Relaxed structures from a DFT study of interstitial Cu in TiO2 (P42/mnm)

They can include metastable forms and reference structures, such as a clean host or a free molecule. Learned potentials proposed many of the starting structures, and made any amorphous part.

A periodic cell (CuO52Ti26, charge +1), relaxed in DD-RSH-CAM:
79
Lattice="9.1927 0 -2.9531 0 4.5963 -8.8593 4.5963 9.1927 0" pbc="T T T"
Ti 6.898 6.96 -10.365
O 10.131 12.913 -10.363
O 8.284 5.493 -10.335
O 10.093 8.343 -10.329
O 8.293 10.066 -10.348
Ti 11.494 11.433 -10.327
Ti 4.823 4.588 -8.887
Ti 9.185 4.59 -8.875
O 6.052 6.011 -8.868
O 10.61 6.016 -8.883
O 1.32 6.107 -8.89
O 3.192 7.805 -8.865
O 7.798 7.798 -8.864
Ti 4.593 9.181 -8.868
O 6 10.584 -8.862
O 10.595 10.601 -8.859
O 7.878 12.276 -8.887
O 12.366 12.375 -8.854
Ti 9.188 9.19 -8.848
Cu 2.304 4.595 -8.163
O 5.506 3.71 -7.373
O 8.305 5.491 -7.386
O 3.796 5.573 -7.355
Ti 6.933 6.917 -7.368
Ti 2.304 7.064 -7.353
O 5.49 8.299 -7.385
O 10.085 8.301 -7.385
O 8.296 10.044 -7.369
O 3.714 10.084 -7.379
O 12.911 10.085 -7.385
Ti 6.898 11.315 -7.358
Ti 11.556 11.447 -7.38
O 5.398 12.822 -7.359
O 3.182 3.178 -5.926
O 7.789 3.188 -5.908
Ti 4.613 4.613 -5.927
Ti 9.166 4.565 -5.926
O 6.028 6.006 -5.901
O 10.592 6.002 -5.919
O 3.182 7.828 -5.889
O 7.792 7.782 -5.899
Ti 4.619 9.183 -5.894
Ti 9.254 9.161 -5.876
O 6.024 10.557 -5.883
O 10.591 10.6 -5.912
Ti 11.466 6.889 -4.461
O 12.852 10.064 -4.459
Ti 6.827 2.32 -4.433
Ti 2.334 2.358 -4.428
O 0.889 3.705 -4.436
O 5.488 3.714 -4.429
O 10.086 3.728 -4.447
O 3.709 5.492 -4.435
O 8.304 5.491 -4.433
Ti 2.283 6.856 -4.424
Ti 6.901 6.884 -4.434
O 5.485 8.291 -4.425
O 10.081 8.292 -4.428
O 8.314 10.086 -4.428
O 1.413 1.411 -2.952
O 6.002 1.429 -2.954
O 3.189 3.199 -2.962
O 7.793 3.189 -2.969
Ti 4.588 4.64 -2.955
Ti 9.181 4.629 -2.978
O 6.005 6.001 -2.956
O 10.594 5.994 -2.951
O 3.184 7.769 -2.956
O 12.346 7.778 -2.97
Ti 13.578 9.199 -2.982
O 7.787 7.786 -2.947
Ti 4.647 9.162 -2.937
Ti 9.122 9.235 -2.939
O 3.724 0.884 -1.458
Ti 2.255 2.306 -1.485
O 5.488 3.71 -1.48
O 3.705 5.485 -1.479
Ti 6.919 6.881 -1.477
O 5.471 8.314 -1.461

A periodic cell (CuO52Ti26, net moment 1 μB), relaxed in DD-RSH-CAM:
79
Lattice="9.1927 0 -2.9531 0 4.5963 -8.8593 4.5963 9.1927 0" pbc="T T T"
Ti 6.883 6.963 -10.359
O 8.299 10.06 -10.353
O 10.147 12.922 -10.374
O 8.278 5.489 -10.33
O 10.1 8.337 -10.33
Ti 11.5 11.433 -10.329
O 5.97 10.546 -8.958
O 7.914 12.303 -8.973
Ti 4.824 4.582 -8.894
Ti 9.208 4.599 -8.87
O 6.048 6.01 -8.865
O 10.607 6.005 -8.873
O 1.309 6.123 -8.886
O 3.189 7.794 -8.862
O 7.799 7.801 -8.867
Ti 4.619 9.215 -8.865
O 10.6 10.603 -8.867
O 12.37 12.375 -8.852
Ti 9.179 9.198 -8.847
Cu 2.317 4.599 -8.24
O 5.501 3.707 -7.376
O 8.304 5.499 -7.382
O 3.792 5.556 -7.355
Ti 2.3 7.068 -7.381
O 5.497 8.312 -7.379
O 10.095 8.295 -7.386
O 8.329 10.035 -7.376
O 3.718 10.09 -7.383
O 12.886 10.073 -7.37
Ti 6.91 11.366 -7.362
Ti 11.567 11.441 -7.381
O 5.407 12.851 -7.359
Ti 6.946 6.911 -7.348
O 7.788 3.19 -5.912
Ti 4.596 4.604 -5.93
Ti 9.177 4.562 -5.93
O 6.029 6.012 -5.908
O 10.592 6.003 -5.92
O 3.177 7.816 -5.893
O 7.797 7.788 -5.904
Ti 4.644 9.189 -5.891
Ti 9.249 9.157 -5.895
O 10.592 10.605 -5.906
O 3.21 3.224 -5.828
O 5.973 10.545 -5.783
Ti 2.33 2.312 -4.477
Ti 11.465 6.891 -4.471
O 12.851 10.066 -4.452
Ti 6.816 2.323 -4.427
O 0.88 3.712 -4.427
O 5.499 3.719 -4.421
O 10.087 3.73 -4.448
O 3.715 5.504 -4.427
O 8.302 5.488 -4.429
Ti 2.297 6.866 -4.44
Ti 6.884 6.864 -4.405
O 5.47 8.278 -4.414
O 10.089 8.292 -4.435
O 8.321 10.087 -4.428
O 6.01 1.431 -2.959
O 7.798 3.189 -2.961
Ti 4.561 4.612 -2.956
Ti 9.177 4.631 -2.977
O 6.005 5.997 -2.972
O 7.787 7.794 -2.973
O 12.358 7.778 -2.97
Ti 13.575 9.212 -2.975
O 1.406 1.396 -2.925
O 3.189 3.202 -2.946
O 10.595 5.994 -2.946
O 3.181 7.764 -2.947
Ti 4.647 9.172 -2.93
Ti 9.112 9.207 -2.946
O 3.733 0.888 -1.474
Ti 2.268 2.321 -1.51
O 5.481 3.695 -1.488
O 3.691 5.475 -1.486
O 5.465 8.315 -1.463
Ti 6.899 6.874 -1.444

A periodic cell (CuO52Ti26, charge +3), relaxed in DD-RSH-CAM:
79
Lattice="9.1927 0 -2.9531 0 4.5963 -8.8593 4.5963 9.1927 0" pbc="T T T"
Ti 6.925 7.005 -10.389
O 10.147 12.894 -10.373
O 8.288 5.49 -10.306
O 10.115 8.312 -10.34
O 8.318 10.075 -10.335
Ti 11.513 11.383 -10.281
Cu 2.326 4.598 -8.858
Ti 4.962 4.625 -8.897
Ti 9.342 4.631 -8.897
O 6.072 6.044 -8.857
O 10.639 6.02 -8.878
O 1.382 6.067 -8.866
O 3.216 7.81 -8.865
O 7.829 7.808 -8.862
Ti 4.618 9.196 -8.864
O 6.027 10.578 -8.858
O 7.865 12.321 -8.854
O 12.39 12.349 -8.863
Ti 9.23 9.146 -8.816
O 10.624 10.584 -8.844
O 3.55 5.364 -7.618
O 0.898 3.717 -7.392
O 5.559 3.738 -7.363
O 8.331 5.497 -7.382
Ti 6.993 6.912 -7.358
O 5.527 8.317 -7.383
O 10.126 8.307 -7.377
O 3.729 10.064 -7.372
O 8.315 10.061 -7.381
Ti 11.594 11.514 -7.397
Ti 2.293 7.035 -7.338
O 12.953 10.082 -7.344
Ti 6.91 11.308 -7.339
Ti 9.135 4.581 -5.96
O 3.205 3.168 -5.923
O 7.824 3.183 -5.909
Ti 4.599 4.518 -5.884
O 5.989 6.03 -5.935
O 10.627 6.006 -5.925
O 3.249 7.777 -5.911
O 7.806 7.782 -5.892
Ti 4.657 9.116 -5.926
Ti 9.297 9.217 -5.858
O 6.029 10.575 -5.885
O 10.611 10.605 -5.905
O 5.485 3.711 -4.474
O 3.728 5.483 -4.455
Ti 6.892 6.906 -4.488
Ti 11.427 6.88 -4.454
O 12.88 10.048 -4.453
Ti 2.328 2.312 -4.438
Ti 6.84 2.282 -4.417
O 0.917 3.707 -4.439
O 10.119 3.729 -4.434
O 8.307 5.483 -4.44
Ti 2.361 6.903 -4.362
O 5.515 8.308 -4.408
O 10.103 8.291 -4.437
O 8.326 10.085 -4.425
O 6.038 1.436 -2.956
O 3.215 3.216 -2.977
O 7.81 3.204 -2.973
Ti 9.201 4.649 -2.995
O 10.602 5.979 -2.956
O 12.364 7.742 -2.961
Ti 4.657 9.301 -2.983
O 1.44 1.432 -2.938
Ti 4.59 4.673 -2.94
O 5.994 6.016 -2.949
O 3.245 7.755 -2.931
O 7.793 7.769 -2.946
Ti 9.103 9.179 -2.921
Ti 13.475 9.157 -2.921
O 3.752 0.875 -1.469
Ti 2.323 2.489 -1.52
O 5.514 3.726 -1.491
O 3.718 5.47 -1.48
Ti 6.945 6.761 -1.522
O 5.7 8.426 -1.238

A periodic cell (CuO52Ti26, net moment 1 μB), relaxed in HSE06:
79
Lattice="9.1927 0 -2.9531 0 4.5963 -8.8593 4.5963 9.1927 0" pbc="T T T"
Ti 6.886 6.969 -10.359
O 8.292 10.069 -10.35
O 10.151 12.919 -10.377
O 8.277 5.492 -10.327
O 10.099 8.337 -10.329
Ti 11.495 11.429 -10.328
O 7.92 12.313 -8.95
Ti 4.835 4.585 -8.894
Ti 9.209 4.602 -8.869
O 6.05 6.011 -8.863
O 10.6 6 -8.873
O 1.3 6.108 -8.89
O 3.193 7.791 -8.867
O 7.804 7.809 -8.865
Ti 4.614 9.21 -8.862
O 5.971 10.545 -8.934
O 10.591 10.604 -8.866
O 12.378 12.377 -8.855
Ti 9.172 9.202 -8.844
Cu 2.317 4.608 -8.237
O 5.509 3.704 -7.374
O 8.302 5.501 -7.381
O 3.786 5.564 -7.357
Ti 2.299 7.071 -7.384
O 5.495 8.301 -7.381
O 10.096 8.295 -7.389
O 8.316 10.048 -7.371
O 3.71 10.088 -7.382
O 12.882 10.073 -7.374
Ti 6.908 11.376 -7.351
Ti 11.577 11.441 -7.382
O 5.427 12.838 -7.358
Ti 6.953 6.914 -7.343
O 7.794 3.193 -5.912
Ti 4.603 4.608 -5.936
Ti 9.179 4.554 -5.931
O 6.03 6.01 -5.907
O 10.587 5.999 -5.919
O 3.175 7.818 -5.892
O 7.8 7.794 -5.901
Ti 4.644 9.181 -5.896
Ti 9.256 9.154 -5.891
O 10.586 10.602 -5.91
O 3.218 3.234 -5.847
O 5.964 10.541 -5.804
Ti 2.335 2.313 -4.49
Ti 11.462 6.889 -4.474
O 12.847 10.067 -4.46
Ti 6.806 2.322 -4.429
O 0.885 3.705 -4.431
O 5.504 3.717 -4.42
O 10.091 3.727 -4.446
O 3.714 5.509 -4.43
O 8.299 5.491 -4.43
Ti 2.298 6.864 -4.443
Ti 6.88 6.861 -4.399
O 5.475 8.27 -4.418
O 10.091 8.288 -4.431
O 8.317 10.089 -4.433
O 6.009 1.427 -2.957
O 7.803 3.188 -2.963
Ti 4.555 4.614 -2.954
Ti 9.173 4.636 -2.978
O 6.002 5.993 -2.966
O 7.789 7.796 -2.966
O 12.365 7.778 -2.969
Ti 13.568 9.214 -2.978
O 1.404 1.391 -2.93
O 3.193 3.205 -2.948
O 10.589 5.991 -2.946
O 3.182 7.767 -2.949
Ti 4.653 9.169 -2.932
Ti 9.104 9.211 -2.942
O 3.735 0.896 -1.474
Ti 2.265 2.316 -1.516
O 5.485 3.693 -1.487
O 3.688 5.478 -1.482
O 5.463 8.305 -1.466
Ti 6.897 6.88 -1.43

A periodic cell (CuO52Ti26, net moment 1 μB), relaxed in DD-RSH-CAM:
79
Lattice="9.1927 0 -2.9531 0 4.5963 -8.8593 4.5963 9.1927 0" pbc="T T T"
Ti 6.894 6.987 -10.368
O 10.139 12.912 -10.366
O 8.279 5.493 -10.331
O 10.099 8.348 -10.326
O 8.287 10.059 -10.349
Ti 11.492 11.421 -10.327
Ti 4.859 4.621 -8.893
Ti 9.216 4.601 -8.884
O 6.06 6.018 -8.874
O 10.604 6.007 -8.877
O 1.311 6.138 -8.863
O 3.196 7.812 -8.854
O 7.808 7.805 -8.859
Ti 4.612 9.208 -8.859
O 5.999 10.584 -8.867
O 10.596 10.602 -8.857
O 7.885 12.259 -8.915
O 12.375 12.373 -8.86
Ti 9.189 9.192 -8.845
Cu 2.316 4.601 -8.263
O 5.531 3.729 -7.387
O 8.297 5.502 -7.378
O 3.804 5.569 -7.373
Ti 2.293 7.075 -7.4
O 5.482 8.289 -7.389
O 10.091 8.297 -7.387
O 8.311 10.044 -7.372
O 3.696 10.078 -7.387
O 12.914 10.091 -7.383
Ti 11.589 11.446 -7.391
O 5.406 12.851 -7.36
Ti 6.967 6.918 -7.334
Ti 6.939 11.343 -7.314
O 3.214 3.221 -6.026
Ti 4.583 4.591 -5.96
O 5.986 10.526 -5.967
O 7.789 3.19 -5.908
Ti 9.169 4.554 -5.94
O 6.029 6.016 -5.899
O 10.593 5.999 -5.917
O 3.177 7.812 -5.888
O 7.801 7.794 -5.906
Ti 4.636 9.162 -5.903
Ti 9.265 9.152 -5.868
O 10.597 10.602 -5.914
Ti 11.473 6.887 -4.482
Ti 2.315 2.304 -4.432
Ti 6.792 2.32 -4.423
O 0.87 3.718 -4.434
O 5.476 3.702 -4.432
O 10.078 3.735 -4.446
O 3.698 5.48 -4.439
O 8.297 5.499 -4.428
Ti 6.864 6.848 -4.404
Ti 2.292 6.856 -4.447
O 5.486 8.297 -4.423
O 10.094 8.285 -4.43
O 8.334 10.071 -4.427
O 12.841 10.054 -4.448
O 7.795 3.195 -2.968
Ti 4.531 4.594 -2.958
Ti 9.174 4.648 -2.987
O 6.005 6.004 -2.969
O 3.18 7.759 -2.954
O 12.349 7.776 -2.962
Ti 13.556 9.2 -2.972
O 1.383 1.369 -2.862
O 6.008 1.44 -2.949
O 3.224 3.233 -2.868
O 10.587 5.994 -2.948
O 7.785 7.793 -2.948
Ti 4.653 9.175 -2.919
Ti 9.095 9.2 -2.926
O 3.732 0.88 -1.46
Ti 2.252 2.331 -1.515
O 5.509 3.725 -1.469
O 3.714 5.499 -1.469
O 5.458 8.298 -1.454
Ti 6.902 6.873 -1.443
